Relaxed structures: TiSi

One point defect at a time was put into TiSi: Si vacancy; Ti vacancy; Si-on-Ti antisite. The perfect cell has 32 atoms. Its lattice was held, and the atoms relaxed.

A neutral Si vacancy in TiSi (Cmmm), 32-atom cell, relaxed in PBE (GPAW):
{"group": "Fmmm", "cell": {"a": 8.387, "b": 14.636, "c": 15.248}, "sites": [["Si", "4b", 0, 0, 0.5], ["Si", "8c", 0, 0.25, 0.25], ["Si", "8h", 0, 0.2488, 0.5], ["Si", "8i", 0, 0, 0.2472], ["Si", "16k", 0.25, 0.123, 0.25], ["Si", "16o", 0.249, 0.1269, 0], ["Ti", "16j", 0.25, 0.25, 0.1273], ["Ti", "16m", 0, 0.1242, 0.3751], ["Ti", "16m", 0, 0.1265, 0.1215], ["Ti", "16n", 0.2496, 0, 0.1209]]}
